Relaxed structures: Li2HfMoO6

A uniaxial stress strained Li2HfMoO6 along [0001]. Positive strain is tensile. The atoms and the rest of the lattice relaxed, so that the only stress is the imposed one.

Li2HfMoO6 (R3), -0.5% uniaxial strain along [0001], relaxed in PBEsol (VASP):
{"group": "R3", "cell": {"a": 5.155, "c": 13.695}, "sites": [["Hf", "3a", 0, 0, 0.4986], ["Li", "3a", 0, 0, 0.2095], ["Li", "3a", 0, 0, 0.723], ["Mo", "3a", 0, 0, 0.0017], ["O", "9b", 0.0225, 0.7168, 0.0962], ["O", "9b", 0.0472, 0.3387, 0.6008]]}

Li2HfMoO6 (R3), -1% uniaxial strain along [0001], relaxed in PBEsol (VASP):
{"group": "R3", "cell": {"a": 5.163, "c": 13.627}, "sites": [["Hf", "3a", 0, 0, 0.5015], ["Li", "3a", 0, 0, 0.2764], ["Li", "3a", 0, 0, 0.7901], ["Mo", "3a", 0, 0, 0.9984], ["O", "9b", 0.0055, 0.3806, 0.7328], ["O", "9b", 0.0503, 0.689, 0.5705]]}

Li2HfMoO6 (R3), -1.5% uniaxial strain along [0001], relaxed in PBEsol (VASP):
{"group": "R3", "cell": {"a": 5.171, "c": 13.558}, "sites": [["Hf", "3a", 0, 0, 0.4984], ["Li", "3a", 0, 0, 0.2102], ["Li", "3a", 0, 0, 0.7242], ["Mo", "3a", 0, 0, 0.0014], ["O", "9b", 0.0222, 0.7171, 0.0962], ["O", "9b", 0.0473, 0.339, 0.6003]]}

Li2HfMoO6 (R3), -1.5% uniaxial strain along [0001], other dimensions held, relaxed in PBEsol (VASP):
{"group": "R3", "cell": {"a": 5.147, "c": 13.558}, "sites": [["Hf", "3a", 0, 0, 0.4984], ["Li", "3a", 0, 0, 0.2104], ["Li", "3a", 0, 0, 0.7231], ["Mo", "3a", 0, 0, 0.0016], ["O", "9b", 0.02, 0.7153, 0.0963], ["O", "9b", 0.0448, 0.3384, 0.6004]]}
